Relaxed structures: SrMgIn4Pd2

In SrMgIn4Pd2, every Mg atom was replaced by Li or Ag. Each began in the structure of SrMgIn4Pd2, and the atoms and the lattice relaxed within its symmetry.

SrMgIn4Pd2 (Immm), relaxed in SG4 (VASP):
{"group": "Immm", "cell": {"a": 4.253, "b": 8.053, "c": 10.538}, "sites": [["In", "8l", 0, 0.1929, 0.3483], ["Mg", "2d", 0, 0.5, 0], ["Pd", "4j", 0, 0.5, 0.2443], ["Sr", "2a", 0, 0, 0]]}

SrMgIn4Pd2 (Immm), relaxed in r2SCAN+SOC (our DFT code):
{"group": "Immm", "cell": {"a": 4.367, "b": 8.026, "c": 10.535}, "sites": [["In", "8l", 0, 0.192, 0.3471], ["Mg", "2d", 0, 0.5, 0], ["Pd", "4j", 0, 0.5, 0.2422], ["Sr", "2a", 0, 0, 0]]}

SrMgIn4Pd2 (Immm), relaxed in HSE06 (our DFT code):
{"group": "Immm", "cell": {"a": 4.357, "b": 8.101, "c": 10.533}, "sites": [["In", "8l", 0, 0.1915, 0.3464], ["Mg", "2d", 0, 0.5, 0], ["Pd", "4j", 0, 0.5, 0.2428], ["Sr", "2a", 0, 0, 0]]}

SrMgIn4Pd2 (Immm), relaxed in HISS (our DFT code):
{"group": "Immm", "cell": {"a": 4.374, "b": 8.08, "c": 10.444}, "sites": [["In", "8l", 0, 0.1903, 0.3454], ["Mg", "2d", 0, 0.5, 0], ["Pd", "4j", 0, 0.5, 0.2434], ["Sr", "2a", 0, 0, 0]]}

SrMgIn4Pd2 (Immm), relaxed in LDA (SIESTA):
{"group": "Immm", "cell": {"a": 4.244, "b": 8.026, "c": 10.297}, "sites": [["In", "8l", 0, 0.1923, 0.3484], ["Mg", "2d", 0, 0.5, 0], ["Pd", "4j", 0, 0.5, 0.2467], ["Sr", "2a", 0, 0, 0]]}

SrLiIn4Pd2 (Immm), relaxed in PBEsol (our DFT code):
{"group": "Immm", "cell": {"a": 4.115, "b": 8.107, "c": 10.383}, "sites": [["In", "8l", 0, 0.1916, 0.3523], ["Li", "2d", 0, 0.5, 0], ["Pd", "4j", 0, 0.5, 0.2462], ["Sr", "2a", 0, 0, 0]]}

SrLiIn4Pd2 (Immm), relaxed in SG4 (VASP):
{"group": "Immm", "cell": {"a": 4.047, "b": 8.145, "c": 10.497}, "sites": [["In", "8l", 0, 0.192, 0.3533], ["Li", "2d", 0, 0.5, 0], ["Pd", "4j", 0, 0.5, 0.2472], ["Sr", "2a", 0, 0, 0]]}

SrLiIn4Pd2 (Immm), relaxed in r2SCAN+SOC (our DFT code):
{"group": "Immm", "cell": {"a": 4.287, "b": 8.083, "c": 10.283}, "sites": [["In", "8l", 0, 0.1899, 0.3495], ["Li", "2d", 0, 0.5, 0], ["Pd", "4j", 0, 0.5, 0.2434], ["Sr", "2a", 0, 0, 0]]}

SrLiIn4Pd2 (Immm), relaxed in HSE06 (our DFT code):
{"group": "Immm", "cell": {"a": 4.387, "b": 8.143, "c": 10.033}, "sites": [["In", "8l", 0, 0.1873, 0.3471], ["Li", "2d", 0, 0.5, 0], ["Pd", "4j", 0, 0.5, 0.245], ["Sr", "2a", 0, 0, 0]]}

SrLiIn4Pd2 (Immm), relaxed in LDA (SIESTA):
{"group": "Immm", "cell": {"a": 4.116, "b": 8.082, "c": 10.117}, "sites": [["In", "8l", 0, 0.1908, 0.3522], ["Li", "2d", 0, 0.5, 0], ["Pd", "4j", 0, 0.5, 0.2474], ["Sr", "2a", 0, 0, 0]]}

SrIn4AgPd2 (Immm), relaxed in PBEsol (our DFT code):
{"group": "Immm", "cell": {"a": 3.933, "b": 8.062, "c": 10.994}, "sites": [["Ag", "2d", 0, 0.5, 0], ["In", "8l", 0, 0.1939, 0.3563], ["Pd", "4j", 0, 0.5, 0.2528], ["Sr", "2a", 0, 0, 0]]}

SrIn4AgPd2 (Immm), relaxed in SG4 (VASP):
{"group": "Immm", "cell": {"a": 3.918, "b": 8.084, "c": 11.008}, "sites": [["Ag", "2d", 0, 0.5, 0], ["In", "8l", 0, 0.194, 0.3562], ["Pd", "4j", 0, 0.5, 0.2527], ["Sr", "2a", 0, 0, 0]]}

SrIn4AgPd2 (Immm), relaxed in r2SCAN+SOC (our DFT code):
{"group": "Immm", "cell": {"a": 4.012, "b": 8.072, "c": 11.078}, "sites": [["Ag", "2d", 0, 0.5, 0], ["In", "8l", 0, 0.193, 0.3552], ["Pd", "4j", 0, 0.5, 0.2515], ["Sr", "2a", 0, 0, 0]]}

SrIn4AgPd2 (Immm), relaxed in HSE06 (our DFT code):
{"group": "Immm", "cell": {"a": 3.931, "b": 8.232, "c": 11.133}, "sites": [["Ag", "2d", 0, 0.5, 0], ["In", "8l", 0, 0.1934, 0.3543], ["Pd", "4j", 0, 0.5, 0.2534], ["Sr", "2a", 0, 0, 0]]}

SrIn4AgPd2 (Immm), relaxed in HISS (our DFT code):
{"group": "Immm", "cell": {"a": 3.918, "b": 8.222, "c": 11.103}, "sites": [["Ag", "2d", 0, 0.5, 0], ["In", "8l", 0, 0.1928, 0.3539], ["Pd", "4j", 0, 0.5, 0.254], ["Sr", "2a", 0, 0, 0]]}

SrIn4AgPd2 (Immm), relaxed in LDA (SIESTA):
{"group": "Immm", "cell": {"a": 3.89, "b": 8.054, "c": 10.822}, "sites": [["Ag", "2d", 0, 0.5, 0], ["In", "8l", 0, 0.1938, 0.3566], ["Pd", "4j", 0, 0.5, 0.2548], ["Sr", "2a", 0, 0, 0]]}
